Relaxed structures: Mo2S3Se

The amount of Ta in Mo2S3Se was varied, by putting it in place of one Mo atom (site 4 of 4) in cells of 24 and 12 atoms. In each cell the atoms and the lattice relaxed.

Ta substituting for Mo (site 4 of 4) in Mo2S3Se (Cm), 12.5% Ta, relaxed in PBE+D3(BJ) (VASP):
24
Lattice="-1.119 3.2078 5.4361 1.1192 3.2077 -5.436 -12.4338 1.6035 0.2541" pbc="T T T"
Se -0.569 3.208 -3.903
Se -6.882 3.188 -3.33
Ta -8.769 4.812 -2.746
Mo -2.62 3.207 -2.421
S -4.32 4.812 -1.842
S -1.29 1.605 -1.217
S -10.668 4.811 -1.235
S -1.29 4.81 -1.218
S -7.629 1.604 -0.636
S -7.61 4.811 -0.611
Mo -9.316 3.211 -0.055
Mo -9.316 6.411 -0.055
Mo -3.174 1.604 0.268
Mo -3.173 4.811 0.268
S -4.854 3.208 0.882
S -4.855 6.415 0.88
S -11.184 3.23 1.447
S -11.184 6.393 1.447
Se -1.685 3.208 1.533
Se -8.001 3.227 2.106
Mo -9.882 4.811 2.693
Mo -3.737 3.208 3.016
S -5.439 4.811 3.594
S -11.76 4.811 4.185

Ta substituting for Mo (site 4 of 4) in Mo2S3Se (Cm), 25% Ta, relaxed in PBE+D3(BJ) (VASP):
12
Lattice="0 3.2195 0 -1.1279 0 5.4665 12.4656 -1.6097 -0.2692" pbc="T T T"
Mo 9.282 0 -0.002
S 7.606 1.61 0.619
S 1.241 1.61 1.187
Se 10.763 1.61 1.268
Se 4.456 1.61 1.857
Ta 2.552 0 2.454
Mo 8.714 1.61 2.762
S 7.016 0 3.345
S 0.646 0 3.972
S 10.036 0 3.971
S 3.711 0 4.595
Mo 2.004 1.61 5.156
